Relaxed structures: Rb3NbSe4

Hydrostatic pressure was applied to Rb3NbSe4. The atoms and the lattice relaxed at each pressure.

Rb3NbSe4 (I-42m), at 1.5 GPa, relaxed in PBE (Quantum ESPRESSO):
{"group": "I-42m", "cell": {"a": 7.21, "c": 13.129}, "sites": [["Nb", "2a", 0, 0, 0], ["Rb", "2b", 0, 0, 0.5], ["Rb", "4d", 0, 0.5, 0.25], ["Se", "8i", 0.1956, 0.1956, 0.898]]}
